Pb6Se5 (C2/m)

The starting structure is a calculated one from the Alexandria database (agm003292808).

Method
The geometry is from r2SCAN (our DFT code, 500 eV cutoff) under symmetry constraints. Values from PBEsol (our DFT code) and the machine-learned potential MACE-MPA-0 follow a separate relaxation.

Computing times, on virtual CPUs of a shared AMD EPYC server
Method | k-points | One run
r2SCAN (our DFT code) | 6×6×5 | 1.8 min on 2 CPUs
r2SCAN (VASP) | 6×6×5 | not given
PBEsol (our DFT code) | 6×6×5 | 1.9 min on 1 CPU
MACE-MPA-0 | n/a | under 1 s on 1 CPU
One run is the wall time to compute the 11-atom cell from scratch, at fixed geometry with those k-points, plus any analysis of its bands, orbitals and charges, which differs between methods.

The density of states is a broadened average over interpolated bands, and can be 20% or more from the value at the Fermi level itself.

Properties
Formation energy (eV/atom): r2SCAN gives −0.515, PBEsol gives −0.397, MACE-MPA-0 gives −0.431
Volume per atom (Å³): r2SCAN gives 30.57, PBEsol gives 29.34, MACE-MPA-0 gives 30.90
Bulk modulus (GPa): PBEsol gives 38, MACE-MPA-0 gives 28
Density of states within 0.4 eV of E_F (states/eV per atom): r2SCAN gives 0.17, PBEsol gives 0.23
Shear modulus (GPa): PBEsol gives 17, MACE-MPA-0 gives 13
Debye temperature from elasticity (K): PBEsol gives 152, MACE-MPA-0 gives 133

It has no band gap in r2SCAN, and the states at the Fermi level are mainly Pb p.

Stability
At 0 K, PBEsol finds no imaginary vibration at the zone centre, though MACE-MPA-0 finds a vibration that is very soft or unstable.

Structure
The crystal is monoclinic (C2/m). Its primitive cell in extended XYZ format, in Å:
11
Lattice="3.7077 -6.4217 -0.0001 3.7077 6.4217 -0.0001 -2.4705 0 7.0618" pbc="T T T"
Se 0 0 0
Se 3.708 -2.236 0
Se 3.708 2.236 0
Se 2.472 -4.289 3.531
Se 2.472 4.289 3.531
Pb 0.072 0 5.306
Pb 4.873 0 1.755
Pb 3.637 -2.041 5.211
Pb 1.308 2.041 1.85
Pb 1.308 -2.041 1.85
Pb 3.637 2.041 5.211